Crystal record: Sn2ZrGeO8 (Pmm2)

This crystal was modelled from Hf2ZrTiO8 (Pmm2; itself made from HfO2 by substitution) by replacing Ti by Ge, then replacing Hf by Sn.

Method
GPAW relaxed the cell in PBE, with GPAW's PBE PAW data sets, plane waves to 800 eV, Gaussian smearing of 0.02 eV. That geometry also served for G0W0@PBE (VASP). A copy was also relaxed with the machine-learned potential SevenNet-0.

Computing times, on virtual CPUs of a shared server
Method | k-points | One run
PBE (GPAW) | 7×7×2 | 3 min on 4 CPUs
mBJ (VASP) | 7×7×2 | not given
HSEsol (VASP) | 4×4×1 | not given
G0W0@PBE (VASP) | 3×3×1 | not given
SevenNet-0 | n/a | under 1 s on 1 CPU
One run is the wall time to compute the 12-atom cell from scratch, at fixed geometry with those k-points, plus any analysis of its bands, orbitals and charges, which differs between methods.

A machine-learned potential finds that this structure, once disturbed, distorts and gains at least 137 meV per atom. The G0W0@PBE gap is rough, as its k-mesh is coarse.

Structure
The crystal is orthorhombic (Pmm2). Its primitive cell in fractional coordinates:
a, b, c = 3.392, 3.661, 11.116 Å; α, β, γ = 90°, 90°, 90°
O 0 0.5 0.341
O 0.5 0 0.4167
O 0.5 0 0.1633
O 0 0.5 0.0897
O 0 0.5 0.8201
O 0.5 0 0.9138
O 0.5 0 0.669
O 0 0.5 0.5897
Ge 0.5 0.5 0.7377
Zr 0 0 0.5081
Sn 0.5 0.5 0.2447
Sn 0 0 0.0062

Stability
At 0 K, SevenNet-0 finds it unstable, with imaginary vibration at the zone centre (down to 161i cm⁻¹).

Properties
Property | Method and value
Band gap (eV) | PBE gives 0.72, G0W0@PBE gives 1.67
Formation energy (eV/atom) | PBE gives −1.875, SevenNet-0 gives −1.899
Volume per atom (Å³) | PBE gives 11.50, SevenNet-0 gives 11.54
Harmonic-mean electron mass (m_e) | PBE gives 0.215
Harmonic-mean hole mass (m_e) | PBE gives 1.80

In PBE the gap is direct; the valence edge is mainly O p; the conduction edge is mainly Ge s and O p. In VASP, PBE gives a harmonic-mean hole mass of 2.09 m_e. mBJ in the program VASP disagrees on the band gap, giving 2.28 eV.